Relaxed structures from a DFT study of H on Sb's site in AlSb (F-43m)

They can include metastable forms and reference structures, such as a clean host or a free molecule. Learned potentials proposed many of the starting structures, and made any amorphous part.

A periodic cell (Al27HSb26, charge -2), relaxed in r2SCAN+rVV10:
54
Lattice="9.2372 0 -9.2372 0 9.2372 -9.2372 9.2372 9.2372 0" pbc="T T T"
Al 15.339 15.37 -18.386
Al 11.11 11.526 -17.699
Sb 13.585 13.691 -17.1
Sb 17.044 17.076 -17.06
H 11.652 10.098 -16.555
Al 9.23 6.237 -15.462
Al 15.304 12.417 -15.503
Sb 7.822 10.91 -13.985
Sb 16.915 13.901 -13.956
Sb 13.907 17.001 -13.955
Sb 10.822 7.683 -13.859
Sb 13.85 10.827 -13.889
Sb 10.768 13.949 -13.864
Al 9.249 9.29 -12.408
Al 12.297 12.367 -12.357
Al 15.402 15.442 -12.393
Al 9.206 3.168 -12.344
Al 3.132 9.244 -12.346
Al 15.348 9.256 -12.336
Al 12.253 6.057 -12.203
Al 6.093 12.242 -12.24
Sb 7.702 7.759 -10.86
Sb 16.912 10.795 -10.853
Sb 13.842 7.682 -10.776
Sb 10.778 10.804 -10.807
Sb 7.643 13.862 -10.764
Sb 13.868 13.897 -10.826
Sb 10.776 16.961 -10.829
Sb 10.778 4.443 -10.596
Sb 4.389 10.803 -10.59
Al 6.177 3.11 -9.286
Al 9.209 6.178 -9.317
Al 12.304 9.248 -9.252
Al 6.122 9.251 -9.308
Al 9.215 12.321 -9.252
Al 12.307 15.417 -9.281
Sb 7.699 4.654 -7.715
Sb 4.682 7.637 -7.719
Sb 10.747 7.714 -7.721
Sb 7.653 10.79 -7.719
Sb 13.864 10.809 -7.734
Sb 10.774 13.87 -7.723
Al 9.56 3.174 -6.452
Al 6.261 0.069 -6.216
Al 12.367 6.166 -6.214
Al 3.185 9.2 -6.181
Al 9.216 9.264 -6.177
Al 12.303 12.317 -6.168
Al 6.157 6.111 -6.123
Sb 4.593 4.586 -4.57
Sb 7.672 7.714 -4.623
Sb 10.755 10.793 -4.619
Al 9.2 6.176 -3.058
Al 0.261 0.308 -0.053

A periodic cell (Al27HSb26, charge -3, atomic moments summing to 0.4 μB), relaxed in r2SCAN+rVV10:
54
Lattice="9.2372 0 -9.2372 0 9.2372 -9.2372 9.2372 9.2372 0" pbc="T T T"
Al 15.367 15.404 -18.385
H 11.039 11.166 -18.211
Al 9.746 9.65 -17.873
Sb 13.747 13.761 -16.961
Sb 16.964 16.996 -16.952
Al 11.615 9.691 -15.754
Al 9.683 11.779 -15.562
Al 6.169 9.168 -15.337
Al 15.274 12.24 -15.348
Al 12.262 15.303 -15.349
Al 18.377 15.406 -15.348
Sb 10.71 7.796 -13.917
Sb 13.688 10.63 -13.932
Sb 7.756 10.761 -13.866
Sb 10.693 13.765 -13.85
Sb 16.871 13.784 -13.834
Sb 13.819 16.871 -13.826
Al 12.331 6.304 -12.395
Al 3.078 9.201 -12.267
Al 15.438 9.383 -12.266
Al 12.338 12.296 -12.328
Al 15.37 15.341 -12.265
Al 9.2 3.051 -12.246
Al 9.19 9.196 -12.249
Al 9.32 15.465 -12.246
Sb 10.795 4.714 -10.874
Sb 13.895 7.742 -10.758
Sb 4.685 10.804 -10.835
Sb 7.665 7.645 -10.695
Sb 10.764 10.776 -10.74
Sb 13.868 13.793 -10.7
Sb 7.712 13.917 -10.732
Sb 17.116 10.683 -10.569
Sb 10.755 17.059 -10.619
Al 6.272 3.062 -9.177
Al 9.249 6.097 -9.188
Al 3.123 6.214 -9.214
Al 6.114 9.227 -9.195
Al 12.334 9.251 -9.198
Al 9.242 12.344 -9.195
Sb 10.784 7.692 -7.664
Sb 7.685 10.787 -7.669
Sb 10.773 13.912 -7.655
Sb 7.894 4.465 -7.564
Sb 4.492 7.854 -7.603
Sb 13.887 10.779 -7.636
Al 6.218 6.217 -6.227
Al 3.092 3.113 -6.132
Al 9.241 9.246 -6.119
Sb 4.66 4.695 -4.641
Sb 7.705 7.728 -4.557
Sb 10.797 10.795 -4.581
Al 6.238 3.139 -3.119
Al 2.973 3.016 -0.127

A periodic cell (Al27HSb26, charge -3, atomic moments summing to 0.3 μB), relaxed in r2SCAN+rVV10:
54
Lattice="9.2372 0 -9.2372 0 9.2372 -9.2372 9.2372 9.2372 0" pbc="T T T"
Al 9.449 9.461 -18.207
Sb 13.906 13.93 -16.985
Sb 16.994 17.031 -16.885
Al 10.707 11.364 -16.433
Al 12.064 9.381 -15.452
Al 15.342 12.323 -15.388
Al 12.288 15.327 -15.364
Al 9.224 6.174 -15.35
Al 6.192 9.28 -15.271
Sb 10.652 13.565 -14.185
Sb 13.845 10.727 -13.85
Sb 7.781 10.904 -13.923
Sb 10.736 7.733 -13.793
Sb 16.903 13.853 -13.831
Sb 13.806 16.93 -13.844
Al 9.348 15.264 -12.462
Al 12.276 12.37 -12.41
Al 9.237 3.104 -12.269
Al 12.337 6.207 -12.323
Al 3.061 9.226 -12.251
Al 9.102 9.28 -12.315
Al 6.154 12.247 -12.308
Al 15.347 15.4 -12.28
Sb 10.759 4.725 -10.781
Sb 13.897 7.743 -10.765
Sb 10.771 10.782 -10.809
Sb 13.828 13.816 -10.762
Sb 7.726 13.862 -10.824
Sb 10.7 16.931 -10.764
Sb 7.627 7.724 -10.724
Sb 17 10.783 -10.683
Sb 4.499 10.86 -10.679
Al 3.074 6.187 -9.253
Al 6.247 3.18 -9.167
Al 9.129 6.147 -9.181
Al 6.057 9.263 -9.2
Al 12.327 9.283 -9.22
Al 9.239 12.317 -9.246
Al 6.271 15.469 -9.239
Al 12.114 3.154 -9.089
H 9.221 1.532 -7.785
Sb 10.788 7.694 -7.708
Sb 7.68 10.786 -7.687
Sb 13.907 10.797 -7.675
Sb 10.77 13.869 -7.679
Sb 4.52 7.752 -7.626
Sb 7.873 4.499 -7.531
Al 6.198 6.136 -6.248
Al 9.245 9.23 -6.154
Al 3.103 3.092 -6.14
Sb 4.654 4.646 -4.607
Sb 7.715 7.664 -4.62
Sb 10.777 10.791 -4.596
Al 6.239 9.28 -3.057

A periodic cell (Al27HSb26), relaxed in r2SCAN+rVV10:
54
Lattice="9.2372 0 -9.2372 0 9.2372 -9.2372 9.2372 9.2372 0" pbc="T T T"
Al 11.725 11.697 -18.353
Al 15.35 15.361 -18.418
Sb 13.616 13.605 -17.085
Sb 17.074 17.128 -17.076
H 11.812 10.523 -16.36
Al 9.231 6.274 -15.471
Al 15.326 12.346 -15.452
Al 12.433 9.372 -15.381
Sb 16.91 13.923 -13.989
Sb 13.848 16.884 -13.995
Sb 10.806 7.774 -13.911
Sb 7.589 10.731 -13.807
Sb 13.955 10.795 -13.763
Sb 10.807 13.855 -13.819
Al 18.417 12.387 -12.417
Al 15.385 15.406 -12.397
Al 12.275 6.146 -12.307
Al 9.253 9.24 -12.323
Al 12.334 12.284 -12.278
Sb 10.766 4.512 -10.759
Sb 7.686 7.686 -10.832
Sb 13.843 7.663 -10.763
Sb 10.758 10.777 -10.758
Sb 16.939 10.83 -10.836
Sb 7.665 13.854 -10.756
Sb 13.837 13.918 -10.805
Sb 10.775 17.012 -10.795
Sb 4.484 10.701 -10.744
Al 9.575 0.479 -9.282
Al 9.239 6.136 -9.311
Al 3.056 6.211 -9.259
Al 6.152 9.218 -9.276
Al 15.339 12.301 -9.308
Al 12.293 9.207 -9.245
Al 9.219 12.319 -9.222
Sb 7.637 4.63 -7.771
Sb 4.615 7.717 -7.7
Sb 10.736 7.67 -7.724
Sb 7.659 10.774 -7.716
Sb 13.818 10.79 -7.734
Sb 10.761 13.899 -7.723
Al 12.304 6.068 -6.268
Al 15.395 9.222 -6.263
Al 9.216 9.237 -6.191
Al 12.278 12.327 -6.19
Al 6.123 6.166 -6.143
Al 8.938 3.322 -5.905
Sb 10.747 10.785 -4.657
Sb 4.577 4.615 -4.624
Sb 7.704 7.682 -4.63
Al 12.325 9.183 -3.2
Al 6.038 3.097 -2.992
Al 9.216 6.179 -3.035
Al 6.198 9.187 -3.028

A periodic cell (Al27HSb26, charge -2), relaxed in r2SCAN+rVV10:
54
Lattice="9.2372 0 -9.2372 0 9.2372 -9.2372 9.2372 9.2372 0" pbc="T T T"
H 9.951 10.261 -17.514
Sb 13.905 13.953 -16.934
Sb 16.915 16.97 -16.891
Al 10.71 11.481 -16.304
Al 15.374 12.358 -15.368
Al 9.237 6.199 -15.35
Al 6.162 9.285 -15.294
Al 12.09 9.47 -15.32
Al 12.319 15.399 -15.334
Sb 10.736 13.618 -14.116
Sb 7.82 10.841 -13.947
Sb 10.746 7.737 -13.777
Sb 13.874 10.8 -13.804
Sb 16.907 13.908 -13.815
Sb 13.814 16.985 -13.79
Al 9.275 15.248 -12.475
Al 9.238 3.129 -12.291
Al 6.121 6.207 -12.252
Al 12.336 6.192 -12.325
Al 9.127 9.259 -12.272
Al 6.154 12.235 -12.334
Al 12.306 12.391 -12.323
Sb 10.753 4.725 -10.782
Sb 13.872 7.731 -10.767
Sb 10.768 10.794 -10.779
Sb 16.902 10.831 -10.78
Sb 7.698 13.839 -10.822
Sb 10.696 16.891 -10.81
Sb 7.612 7.754 -10.674
Sb 13.832 13.888 -10.716
Sb 4.467 10.879 -10.642
Al 18.383 9.236 -9.269
Al 6.206 3.18 -9.157
Al 3.054 6.222 -9.198
Al 9.15 6.162 -9.182
Al 6.032 9.289 -9.164
Al 12.316 9.276 -9.219
Al 9.228 12.326 -9.232
Al 12.106 3.245 -9.027
Sb 10.787 7.706 -7.691
Sb 7.673 10.804 -7.672
Sb 13.874 10.799 -7.675
Sb 10.752 13.879 -7.672
Sb 7.924 4.442 -7.56
Sb 4.494 7.792 -7.58
Al 6.194 6.095 -6.246
Al 9.23 9.235 -6.157
Al 3.074 3.09 -6.143
Sb 4.638 4.623 -4.614
Sb 7.69 7.664 -4.64
Sb 10.75 10.797 -4.6
Al 6.184 9.249 -3.083
Al 3.036 0.038 -3.001
Al 6.215 6.194 -0.02

A periodic cell (Al27HSb26, charge -2), relaxed in r2SCAN+rVV10:
54
Lattice="9.2372 0 -9.2372 0 9.2372 -9.2372 9.2372 9.2372 0" pbc="T T T"
H 9.965 10.089 -17.37
Sb 13.865 13.894 -16.954
Sb 16.884 16.897 -16.933
Al 10.577 11.475 -16.229
Al 9.246 6.184 -15.376
Al 15.38 12.344 -15.384
Al 12.322 15.395 -15.36
Al 6.176 9.252 -15.342
Al 12.095 9.507 -15.322
Sb 7.893 10.809 -14.05
Sb 10.754 13.641 -14.099
Sb 10.773 7.714 -13.812
Sb 13.903 10.794 -13.794
Sb 16.916 13.897 -13.838
Sb 13.824 16.978 -13.817
Al 9.291 15.264 -12.474
Al 6.203 12.23 -12.412
Al 9.253 3.13 -12.308
Al 6.134 6.201 -12.278
Al 9.165 9.246 -12.316
Al 12.335 12.396 -12.328
Sb 7.71 13.818 -10.854
Sb 10.771 4.72 -10.798
Sb 13.889 7.72 -10.789
Sb 10.789 10.786 -10.809
Sb 16.945 10.839 -10.757
Sb 10.714 16.9 -10.816
Sb 7.622 7.767 -10.717
Sb 4.48 10.896 -10.685
Sb 13.858 13.895 -10.719
Al 9.246 12.314 -9.26
Al 6.231 3.19 -9.157
Al 3.074 6.23 -9.207
Al 9.162 6.176 -9.22
Al 18.385 9.203 -9.249
Al 6.041 9.304 -9.206
Al 12.332 9.267 -9.244
Al 12.024 3.183 -9.009
Sb 10.794 7.71 -7.713
Sb 7.685 10.802 -7.697
Sb 13.891 10.793 -7.701
Sb 10.768 13.872 -7.702
Sb 7.937 4.481 -7.571
Sb 4.498 7.829 -7.603
Al 6.2 6.134 -6.271
Al 3.089 3.085 -6.171
Al 9.242 9.24 -6.175
Sb 4.662 4.622 -4.656
Sb 7.709 7.673 -4.648
Sb 10.764 10.8 -4.622
Al 3.123 6.175 -3.112
Al 6.226 9.254 -3.07
Al 3.051 0.037 -3.025
Al 6.177 6.125 -0.051

A periodic cell (Al27HSb26, charge -4), relaxed in r2SCAN+rVV10:
54
Lattice="9.2372 0 -9.2372 0 9.2372 -9.2372 9.2372 9.2372 0" pbc="T T T"
Al 15.507 15.491 -18.417
Al 9.813 9.635 -17.997
Sb 13.843 13.856 -17.054
Sb 17.069 17.106 -16.926
H 9.188 10.885 -16.746
Al 10.668 11.512 -16.273
Al 11.98 9.375 -15.625
Al 15.292 12.296 -15.414
Al 12.289 15.286 -15.402
Al 18.428 15.418 -15.375
Al 6.232 9.279 -15.287
Sb 10.637 13.583 -14.156
Sb 13.806 10.657 -13.903
Sb 7.728 10.942 -13.864
Sb 16.891 13.814 -13.869
Sb 13.828 16.898 -13.902
Sb 10.728 7.748 -13.844
Al 12.294 12.334 -12.442
Al 9.349 15.278 -12.442
Al 9.217 3.086 -12.269
Al 12.324 6.244 -12.318
Al 9.104 9.288 -12.338
Al 15.504 9.35 -12.258
Al 6.104 12.261 -12.253
Al 15.35 15.368 -12.313
Al 12.291 18.392 -12.297
Sb 10.761 4.706 -10.792
Sb 7.642 7.699 -10.762
Sb 13.917 7.76 -10.757
Sb 10.77 10.783 -10.812
Sb 13.853 13.771 -10.781
Sb 7.702 13.89 -10.802
Sb 10.681 16.926 -10.78
Sb 4.46 10.804 -10.695
Sb 17.12 10.732 -10.599
Al 9.229 12.324 -9.255
Al 12.311 15.403 -9.321
Al 6.296 3.152 -9.182
Al 9.134 6.135 -9.192
Al 6.065 9.234 -9.232
Al 12.335 9.289 -9.218
Al 11.992 2.988 -9.112
Sb 4.514 7.727 -7.672
Sb 10.784 7.691 -7.715
Sb 7.669 10.773 -7.706
Sb 13.92 10.807 -7.673
Sb 10.77 13.879 -7.697
Sb 7.852 4.533 -7.518
Al 6.188 6.169 -6.231
Al 9.237 9.227 -6.156
Al 3.101 3.104 -6.148
Sb 4.637 4.665 -4.596
Sb 7.709 7.688 -4.594
Sb 10.783 10.788 -4.605

A periodic cell (Al27HSb26, charge -4), relaxed in r2SCAN+rVV10:
54
Lattice="9.2372 0 -9.2372 0 9.2372 -9.2372 9.2372 9.2372 0" pbc="T T T"
Al 15.403 15.424 -18.354
Al 11.852 11.721 -18.086
Al 9.914 9.724 -17.95
Sb 13.742 13.696 -17.076
Sb 17.07 17.051 -16.998
H 9.488 10.855 -16.496
Al 11.842 9.627 -16.014
Al 9.211 12.147 -15.482
Al 12.336 15.27 -15.456
Al 9.201 6.195 -15.369
Al 15.299 12.28 -15.409
Al 15.438 18.406 -15.401
Sb 10.817 7.805 -13.963
Sb 13.729 10.602 -14.032
Sb 10.732 13.759 -13.923
Sb 16.945 13.764 -13.875
Sb 13.855 16.853 -13.897
Sb 7.624 10.787 -13.784
Al 12.343 12.217 -12.424
Al 12.216 6.212 -12.298
Al 3.135 9.167 -12.29
Al 9.23 9.184 -12.348
Al 15.418 9.38 -12.29
Al 15.405 15.312 -12.344
Al 9.316 15.413 -12.303
Al 9.248 3.059 -12.222
Sb 7.71 7.627 -10.789
Sb 13.901 7.699 -10.793
Sb 10.77 10.756 -10.789
Sb 13.859 13.752 -10.815
Sb 10.885 4.509 -10.673
Sb 4.545 10.792 -10.68
Sb 7.708 13.907 -10.749
Sb 10.772 16.996 -10.71
Sb 17.136 10.64 -10.612
Al 9.271 6.072 -9.256
Al 6.152 9.186 -9.271
Al 15.472 12.243 -9.281
Al 12.365 15.393 -9.3
Al 12.339 9.211 -9.249
Al 9.247 12.322 -9.232
Sb 7.681 4.605 -7.679
Sb 10.782 7.67 -7.698
Sb 4.556 7.759 -7.703
Sb 7.695 10.756 -7.71
Sb 13.874 10.765 -7.686
Sb 10.791 13.887 -7.697
Al 6.133 6.224 -6.176
Al 3.092 3.092 -6.147
Al 9.253 9.235 -6.142
Sb 4.601 4.676 -4.592
Sb 7.704 7.715 -4.58
Sb 10.815 10.765 -4.585
Al 6.092 3.106 -2.986

A periodic cell (Al27HSb26, charge -3, atomic moments summing to 0.3 μB), relaxed in r2SCAN+rVV10:
54
Lattice="9.2372 0 -9.2372 0 9.2372 -9.2372 9.2372 9.2372 0" pbc="T T T"
Al 9.558 9.5 -18.357
Al 15.298 15.289 -18.352
Al 11.442 11.205 -17.584
Sb 13.586 13.551 -17.097
Sb 17.017 16.981 -17.063
H 10.255 11.981 -16.497
Al 12.193 9.494 -15.702
Al 12.369 15.285 -15.472
Al 15.453 18.427 -15.472
Al 9.234 6.209 -15.416
Al 15.319 12.338 -15.447
Sb 10.873 7.744 -13.952
Sb 13.847 10.71 -13.899
Sb 7.726 10.768 -13.906
Sb 16.963 13.813 -13.915
Sb 13.891 16.883 -13.944
Sb 10.787 13.904 -13.793
Al 9.291 9.197 -12.389
Al 12.343 12.268 -12.351
Al 15.436 15.362 -12.378
Al 9.265 3.114 -12.263
Al 3.171 9.196 -12.337
Al 15.373 9.242 -12.287
Al 6.101 12.214 -12.264
Al 9.219 15.417 -12.252
Al 12.187 6.069 -12.241
Sb 13.848 7.622 -10.776
Sb 7.76 7.65 -10.832
Sb 16.979 10.722 -10.769
Sb 10.782 10.753 -10.787
Sb 7.646 13.834 -10.762
Sb 13.878 13.836 -10.812
Sb 10.796 16.964 -10.783
Sb 4.504 10.766 -10.661
Sb 10.903 4.358 -10.551
Al 9.285 6.062 -9.303
Al 3.107 6.164 -9.271
Al 6.172 9.193 -9.33
Al 15.417 12.274 -9.273
Al 12.315 9.178 -9.247
Al 9.228 12.299 -9.242
Sb 7.613 4.679 -7.713
Sb 10.762 7.648 -7.696
Sb 4.613 7.728 -7.714
Sb 7.677 10.747 -7.716
Sb 13.852 10.758 -7.715
Sb 10.786 13.86 -7.717
Al 9.24 9.232 -6.161
Al 12.31 12.301 -6.156
Al 9.197 3.249 -6.137
Al 6.082 6.185 -6.135
Sb 4.592 4.595 -4.571
Sb 7.684 7.695 -4.606
Sb 10.789 10.753 -4.598

A periodic cell (Al27HSb26, charge -1, atomic moments summing to 0.3 μB), relaxed in r2SCAN+rVV10:
54
Lattice="9.2372 0 -9.2372 0 9.2372 -9.2372 9.2372 9.2372 0" pbc="T T T"
Al 9.511 9.327 -18.22
H 10.848 9.468 -16.861
Sb 13.779 13.909 -16.946
Sb 16.971 16.953 -16.935
Al 6.232 9.297 -15.4
Al 15.294 12.322 -15.418
Al 18.429 15.348 -15.386
Sb 7.891 10.909 -14.053
Sb 13.707 10.697 -14.003
Sb 10.749 7.644 -13.858
Sb 16.877 13.813 -13.853
Sb 10.772 13.923 -13.915
Sb 13.892 17.056 -13.827
Al 9.227 9.283 -12.399
Al 12.297 12.323 -12.41
Al 9.202 3.084 -12.268
Al 12.324 6.149 -12.292
Al 3.079 9.292 -12.25
Al 15.368 9.319 -12.342
Al 6.157 12.298 -12.311
Al 15.38 15.416 -12.335
Sb 13.855 7.739 -10.794
Sb 7.635 7.813 -10.838
Sb 10.769 10.803 -10.819
Sb 13.867 13.813 -10.831
Sb 7.685 13.867 -10.784
Sb 10.732 4.658 -10.734
Sb 17.024 10.695 -10.69
Sb 10.786 16.943 -10.747
Sb 4.415 10.906 -10.584
Al 6.216 3.084 -9.269
Al 9.179 6.276 -9.294
Al 12.313 9.283 -9.253
Al 12.333 15.346 -9.28
Al 15.386 6.191 -9.247
Al 6.07 9.283 -9.248
Al 9.221 12.311 -9.249
Al 11.826 3.101 -8.792
Sb 7.745 4.658 -7.733
Sb 4.612 7.651 -7.719
Sb 10.762 7.758 -7.71
Sb 7.651 10.799 -7.703
Sb 13.882 10.805 -7.715
Sb 10.768 13.845 -7.708
Al 9.681 3.114 -6.614
Al 2.85 9.174 -6.376
Al 9.22 9.282 -6.16
Al 12.312 12.309 -6.164
Al 6.178 6.149 -6.146
Al 12.348 6.276 -6.127
Sb 4.619 4.605 -4.615
Sb 7.677 7.739 -4.618
Sb 10.762 10.803 -4.595
Al 9.222 6.194 -3.082

A periodic cell (Al27HSb26, charge -1, atomic moments summing to 0.3 μB), relaxed in r2SCAN+rVV10:
54
Lattice="9.2372 0 -9.2372 0 9.2372 -9.2372 9.2372 9.2372 0" pbc="T T T"
Al 12.08 12.372 -18.165
H 9.82 10.282 -17.468
Sb 16.89 16.88 -16.957
Sb 13.875 13.897 -16.907
Al 10.157 11.726 -15.993
Al 6.205 9.247 -15.38
Al 12.079 9.561 -15.395
Al 15.413 12.343 -15.374
Al 12.354 15.434 -15.335
Sb 7.928 10.793 -14.055
Sb 10.789 13.727 -14.01
Sb 10.781 7.721 -13.86
Sb 13.866 10.812 -13.838
Sb 16.944 13.893 -13.834
Sb 13.875 17.005 -13.8
Al 6.22 12.255 -12.403
Al 9.278 15.312 -12.417
Al 9.246 3.091 -12.314
Al 6.167 6.196 -12.281
Al 9.216 9.235 -12.316
Al 3.069 9.28 -12.259
Al 12.35 12.389 -12.303
Sb 10.783 4.637 -10.767
Sb 13.861 7.694 -10.804
Sb 10.803 10.784 -10.799
Sb 16.892 10.782 -10.837
Sb 7.716 13.816 -10.835
Sb 10.732 16.931 -10.791
Sb 7.667 7.75 -10.723
Sb 4.509 10.87 -10.661
Sb 13.88 13.904 -10.721
Al 18.358 9.23 -9.265
Al 9.254 12.306 -9.253
Al 6.229 3.124 -9.215
Al 3.08 6.223 -9.212
Al 9.215 6.158 -9.228
Al 12.335 9.249 -9.244
Al 6.084 9.277 -9.203
Sb 10.805 7.7 -7.703
Sb 7.699 10.795 -7.694
Sb 13.901 10.778 -7.715
Sb 10.782 13.862 -7.71
Sb 7.946 4.43 -7.636
Sb 4.517 7.813 -7.612
Al 6.222 6.098 -6.24
Al 0.01 6.169 -6.162
Al 9.252 9.236 -6.175
Al 12.331 12.302 -6.187
Sb 4.658 4.597 -4.662
Sb 7.713 7.664 -4.66
Sb 10.78 10.788 -4.626
Al 3.11 6.145 -3.119
Al 6.158 9.211 -3.134
Al 6.158 6.116 -0.064

A periodic cell (Al64HSb63, charge -1, atomic moments summing to 0.3 μB), relaxed in r2SCAN+rVV10:
128
Lattice="-12.3163 0 12.3163 0 12.3163 12.3163 -12.3163 12.3163 0" pbc="T T T"
Al -12.294 9.31 3.032
Al -15.315 12.348 3.042
Al -3.078 6.141 3.095
Al -9.237 6.155 3.083
Al -6.131 9.19 3.112
Sb -13.713 13.942 4.468
Sb -4.624 4.605 4.635
Sb -7.691 7.666 4.649
Sb -10.72 10.832 4.567
Al -6.136 0.006 6.137
Al -12.312 6.193 6.137
Al -15.381 9.262 6.132
Al -12.292 12.361 6.092
Al -15.354 15.376 6.124
Al -6.174 6.115 6.21
Al -9.231 9.238 6.164
Al -3.07 9.216 6.181
Al -6.118 12.289 6.218
Al -12.319 18.443 6.161
Sb -13.831 10.818 7.647
Sb -10.76 7.671 7.73
Sb -4.624 7.676 7.721
Sb -7.686 10.753 7.734
Sb -16.966 13.872 7.725
Sb -10.768 13.857 7.697
Sb -13.868 16.922 7.717
Sb -7.725 4.581 7.758
Al -12.329 3.138 9.239
Al -12.314 9.261 9.205
Al -15.39 12.319 9.216
Al -9.234 12.316 9.246
Al -12.312 15.387 9.245
Al -9.293 6.057 9.345
Al -6.166 9.192 9.284
Al -21.525 12.308 9.255
Al -3.065 12.307 9.26
Al -15.431 18.44 9.275
Al -12.314 21.552 9.264
Al -18.61 15.322 9.379
Sb -13.864 7.736 10.743
Sb -7.72 7.643 10.818
Sb -16.939 10.794 10.76
Sb -10.775 10.773 10.781
Sb -4.614 10.767 10.792
Sb -13.863 13.852 10.782
Sb -7.69 13.865 10.775
Sb -16.989 16.896 10.816
Sb -10.771 16.942 10.773
Sb -13.864 20 10.787
Sb -10.77 4.459 10.941
Sb -20.27 13.872 11.01
Al -12.028 0.368 12.32
Al -18.476 6.169 12.307
Al -12.33 6.16 12.256
Al -15.406 9.247 12.305
Al -9.248 9.22 12.329
Al -21.557 9.254 12.311
Al -18.514 12.324 12.289
Al -12.32 12.311 12.319
Al -6.152 12.323 12.318
Al -15.413 15.376 12.336
Al -9.237 15.398 12.317
Al -12.313 18.47 12.325
Al -15.336 21.602 12.342
Al -18.601 18.338 12.392
Al -22.434 14.751 12.918
Sb -13.863 4.646 13.828
Sb -7.698 10.78 13.848
Sb -4.604 13.866 13.848
Sb -20.277 16.69 13.806
Sb -16.956 19.994 13.83
Sb -13.694 23.264 13.765
Sb -16.918 7.682 13.857
Sb -10.788 7.672 13.855
Sb -19.95 10.716 13.86
Sb -13.865 10.773 13.86
Sb -16.97 13.847 13.866
Sb -10.782 13.858 13.856
Sb -13.863 16.931 13.86
Sb -7.692 16.943 13.851
Sb -10.768 20.02 13.856
H -21.976 13.462 14.333
Al -12.076 3.092 15.07
Al -12.315 9.224 15.388
Al -6.135 9.25 15.384
Al -21.368 12.341 15.397
Al -15.41 12.316 15.394
Al -9.237 12.315 15.394
Al -18.522 15.432 15.376
Al -12.321 15.395 15.402
Al -6.155 15.394 15.388
Al -21.526 18.437 15.38
Al -15.389 18.499 15.391
Sb -13.849 7.684 16.944
Sb -10.787 10.778 16.93
Sb -13.862 13.848 16.937
Sb -7.7 13.864 16.932
Sb -23.096 16.916 16.903
Sb -16.936 16.948 16.913
Sb -10.776 16.934 16.942
Sb -20.007 20.026 16.908
Sb -13.829 20.068 16.894
Sb -16.889 23.13 16.892
Sb -16.92 10.76 16.955
Sb -19.928 13.862 17.013
Al -9.238 9.235 18.46
Al -12.312 12.321 18.487
Al -21.551 15.399 18.466
Al -15.402 15.403 18.46
Al -9.249 15.383 18.493
Al -18.47 18.49 18.453
Sb -13.848 10.77 20.027
Sb -16.907 13.86 20.039
Sb -10.786 13.856 20.04
Sb -20.009 16.949 19.999
Sb -13.86 16.965 19.975
Sb -23.097 20.014 20.009
Sb -16.929 20.037 19.986
Sb -20.003 23.101 19.985
Al -18.475 15.406 21.545
Al -21.547 18.481 21.547
Al -15.395 18.495 21.528
Al -18.471 21.565 21.534
Sb -13.851 13.879 23.075
Sb -16.937 16.957 23.073
Sb -20.013 20.032 23.084
Sb -23.1 23.128 23.108
Al -15.394 15.413 24.609
